Relaxed structures: PtTe2

Biaxial strain was applied to PtTe2 in the (10-10) plane. Positive strain is tensile. The atoms and the rest of the lattice relaxed, so that the only stress is the imposed one.

PtTe2 (P-3m1), -2% biaxial strain in the (10-10) plane, relaxed in PBE+D3(BJ) (VASP):
{"group": "C2/m", "cell": {"a": 7.121, "b": 3.969, "c": 4.999, "beta": 90.89}, "sites": [["Pt", "2a", 0, 0, 0], ["Te", "4i", 0.1672, 0.5, 0.73]]}

PtTe2 (P-3m1), -1% biaxial strain in the (10-10) plane, relaxed in PBE+D3(BJ) (VASP):
{"group": "C2/m", "cell": {"a": 7.067, "b": 4.01, "c": 5.05, "beta": 90.44}, "sites": [["Pt", "2a", 0, 0, 0], ["Te", "4i", 0.167, 0.5, 0.7318]]}

PtTe2 (P-3m1), +1% biaxial strain in the (10-10) plane, relaxed in PBE+D3(BJ) (VASP):
{"group": "C2/m", "cell": {"a": 6.966, "b": 4.091, "c": 5.152, "beta": 90.46}, "sites": [["Pt", "2a", 0, 0, 0], ["Te", "4i", 0.1666, 0.5, 0.2645]]}

PtTe2 (P-3m1), +2% biaxial strain in the (10-10) plane, relaxed in PBE+D3(BJ) (VASP):
{"group": "C2/m", "cell": {"a": 6.918, "b": 4.131, "c": 5.203, "beta": 90.96}, "sites": [["Pt", "2a", 0, 0, 0], ["Te", "4i", 0.1667, 0.5, 0.2624]]}

PtTe2 (P-3m1), +2% biaxial strain in the (10-10) plane, other dimensions held, relaxed in PBE+D3(BJ) (VASP):
{"group": "C2/m", "cell": {"a": 7.015, "b": 4.131, "c": 5.203, "beta": 90.0}, "sites": [["Pt", "2a", 0, 0, 0], ["Te", "4i", 0.1652, 0.5, 0.2603]]}
